Relaxed structures: CaH2PbO2Br2

Films of CaH2PbO2Br2 with (010) faces were cut to different thicknesses. Each has the bulk's composition, and bare surfaces. Indices refer to the conventional cell of the ordered crystal (Cm). The in-plane lattice was held at the bulk's, and all atoms relaxed.

The (010) surface of CaH2PbO2Br2 (Cm), 5.8 Å film, relaxed in r2SCAN:
24
Lattice="10.3061 0.0067 0 -1.4008 7.2392 0 0 0 16.8888" pbc="T T F"
Br 5.257 1.959 4.701
H 7.503 6.998 5.669
H 3.676 6.523 6.105
O 8.988 0.32 6.444
Pb 8.045 2.338 6.423
Ca 4.28 3.677 6.639
Br -0.363 4.908 6.575
O 3.535 5.701 6.589
Br 5.679 1.404 8.444
O 9.22 2.108 8.444
H 9.706 2.949 8.444
H 1.971 3.27 8.444
O 2.831 3.701 8.444
Br 6.35 4.778 8.444
Pb 2.227 6.062 8.444
Ca 8.369 6.838 8.444
Ca 4.28 3.677 10.25
Br -0.363 4.908 10.314
O 3.535 5.701 10.3
O 8.988 0.32 10.445
Pb 8.045 2.338 10.465
H 3.676 6.523 10.784
H 7.503 6.998 11.22
Br 5.257 1.959 12.188

The (010) surface of CaH2PbO2Br2 (Cm), 5.8 Å film, relaxed in PBEsol:
24
Lattice="10.21 -0.0016 0 -1.3934 7.1479 0 0 0 16.8888" pbc="T T F"
Br 5.23 1.849 4.774
H 7.375 6.892 5.674
H 3.656 6.469 6.103
O 8.888 0.313 6.452
Pb 7.942 2.333 6.454
Br -0.356 4.859 6.615
O 3.513 5.626 6.574
Ca 4.24 3.618 6.653
Br 5.624 1.381 8.444
O 9.169 2.086 8.444
H 9.63 2.959 8.444
H 1.926 3.21 8.444
O 2.807 3.624 8.444
Br 6.305 4.694 8.444
Pb 2.206 5.979 8.444
Ca 8.283 6.784 8.444
Ca 4.24 3.618 10.236
Br -0.356 4.859 10.273
O 3.513 5.626 10.315
O 8.888 0.313 10.436
Pb 7.942 2.333 10.435
H 3.656 6.469 10.786
H 7.375 6.892 11.215
Br 5.23 1.849 12.114

The (010) surface of CaH2PbO2Br2 (Cm), 5.8 Å film, relaxed in HSE06:
24
Lattice="10.454 -0.0149 0 -1.436 7.2593 0 0 0 16.8888" pbc="T T F"
Br 5.408 2.097 4.621
H 7.686 7.055 5.651
H 3.727 6.46 6.131
O 9.149 0.352 6.432
Pb 8.174 2.357 6.398
Ca 4.345 3.632 6.647
Br -0.461 4.926 6.552
O 3.562 5.647 6.614
Br 5.606 1.394 8.444
O 9.276 2.131 8.444
H 9.779 2.959 8.444
H 2.037 3.164 8.444
O 2.864 3.649 8.444
Br 6.441 4.732 8.444
Pb 2.239 5.991 8.444
Ca 8.416 6.843 8.444
Ca 4.345 3.632 10.242
Br -0.461 4.926 10.337
O 3.562 5.647 10.275
O 9.149 0.352 10.457
Pb 8.174 2.357 10.491
H 3.727 6.46 10.758
H 7.686 7.055 11.238
Br 5.408 2.097 12.268

The (010) surface of CaH2PbO2Br2 (Cm), 7.8 Å film, relaxed in r2SCAN:
32
Lattice="10.3061 0.0067 0 -1.4008 7.2392 0 0 0 18.8332" pbc="T T F"
H 9.278 0.776 5.031
H 3.54 5.383 5.83
O 9.344 1.152 5.91
Br 2.699 1.185 6.14
Pb 8.147 2.953 6.438
Br -0.321 5.237 6.49
O 3.664 4.876 6.635
Ca 4.34 2.99 7.473
Ca 0.262 0.611 7.685
Br 6.216 0.848 7.972
O 9.472 2.613 8.242
H -0.392 3.462 8.33
Pb 2.492 5.842 8.349
Br 6.482 4.543 8.768
H 7.009 6.871 9.217
O 3.311 3.763 9.296
O 9.164 0.147 9.537
H 2.556 3.248 9.616
Br 2.029 0.92 10.065
Pb 8.345 2.226 10.484
H 4.06 7.085 10.503
O 3.618 6.229 10.591
Br 0.363 4.465 10.861
Ca 4.714 4.234 11.148
Ca 8.793 6.613 11.361
O 9.517 1.26 12.198
Br 5.532 1.62 12.343
Pb 2.294 6.57 12.395
Br 7.152 4.808 12.694
O 3.491 4.768 12.923
H 9.393 1.767 13.004
H 3.424 4.392 13.803

The (010) surface of CaH2PbO2Br2 (Cm), 7.8 Å film, relaxed in PBEsol:
32
Lattice="10.21 -0.0016 0 -1.3934 7.1479 0 0 0 18.8332" pbc="T T F"
H 9.167 0.716 5.059
H 3.446 5.353 5.827
O 9.278 1.121 5.932
Br 2.741 1.065 6.206
Pb 8.047 2.901 6.477
Br -0.317 5.165 6.525
O 3.597 4.828 6.628
Ca 4.293 2.976 7.471
Ca 0.26 0.607 7.713
Br 6.17 0.858 8.011
O 9.401 2.586 8.266
H -0.377 3.469 8.317
Pb 2.435 5.797 8.363
Br 6.427 4.497 8.751
H 6.941 6.727 9.218
O 3.284 3.702 9.297
O 9.086 0.127 9.536
H 2.532 3.154 9.615
Br 2.019 0.923 10.082
Pb 8.236 2.222 10.47
H 4.031 7.042 10.516
O 3.6 6.161 10.567
Br 0.369 4.433 10.823
Ca 4.668 4.18 11.121
Ca 8.701 6.549 11.362
O 9.399 1.253 12.205
Br 5.485 1.59 12.308
Pb 2.246 6.476 12.356
Br 7.15 4.638 12.627
O 3.476 4.696 12.901
H 9.248 1.778 13.006
H 3.366 4.291 13.775

The (010) surface of CaH2PbO2Br2 (Cm), 7.8 Å film, relaxed in HSE06:
32
Lattice="10.454 -0.0149 0 -1.436 7.2593 0 0 0 18.8332" pbc="T T F"
H 9.401 0.86 4.983
O 9.485 1.234 5.859
H 3.618 5.257 5.862
Br 2.758 1.162 6.135
Pb 8.255 2.99 6.442
Br -0.388 5.286 6.464
O 3.714 4.799 6.696
Ca 0.261 0.671 7.62
Ca 4.373 2.921 7.569
Br 6.292 0.802 7.92
O 9.594 2.633 8.233
H -0.417 3.5 8.324
Pb 2.55 5.825 8.361
Br 6.549 4.488 8.824
H 7.113 6.88 9.13
O 3.356 3.767 9.376
O 9.301 0.13 9.457
H 2.604 3.258 9.703
Br 2.04 0.866 10.009
Pb 8.495 2.188 10.472
H 4.092 7.122 10.509
O 3.649 6.27 10.6
Br 0.347 4.439 10.914
Ca 4.77 4.293 11.213
Ca 8.882 6.543 11.264
O 9.659 1.162 12.137
Br 5.557 1.649 12.369
Pb 2.31 6.627 12.391
Br 7.267 4.784 12.699
H 9.563 1.62 12.971
O 3.54 4.871 12.974
H 3.456 4.497 13.85

The (010) surface of CaH2PbO2Br2 (Cm), 9.7 Å film, relaxed in r2SCAN:
40
Lattice="10.3061 0.0067 0 -1.4008 7.2392 0 0 0 20.7777" pbc="T T F"
H 4.163 6.197 6.042
H 7.198 6.88 6.211
Br 2.19 1.408 6.411
Pb 8.63 2.414 6.386
O 3.69 5.435 6.386
O 9.226 0.29 6.537
Br 0.073 4.961 6.636
Ca 4.147 3.361 6.875
Br 6.061 1.269 7.604
Pb 2.411 6.195 8.148
Br 6.672 4.792 8.217
O 9.615 2.239 8.425
H -0.085 2.99 8.447
Ca -1.273 7.165 8.396
O 3.228 3.983 8.795
H 2.555 3.38 9.145
H 5.431 0.157 10.389
O 9.125 0.199 10.389
Br 2.032 1.257 10.389
Pb 8.299 2.402 10.389
Ca 4.758 4.535 10.389
Br -0.174 4.937 10.389
O 3.793 6.466 10.389
H 7.004 6.797 10.389
H 2.555 3.38 11.633
O 3.228 3.983 11.983
H -0.085 2.99 12.331
O 9.615 2.239 12.352
Ca -1.273 7.165 12.381
Br 6.672 4.792 12.561
Pb 2.411 6.195 12.63
Br 6.061 1.269 13.174
Ca 4.147 3.361 13.902
Br 0.073 4.961 14.142
O 9.226 0.29 14.241
Br 2.19 1.408 14.367
Pb 8.63 2.414 14.391
O 3.69 5.435 14.392
H 7.198 6.88 14.567
H 4.163 6.197 14.736
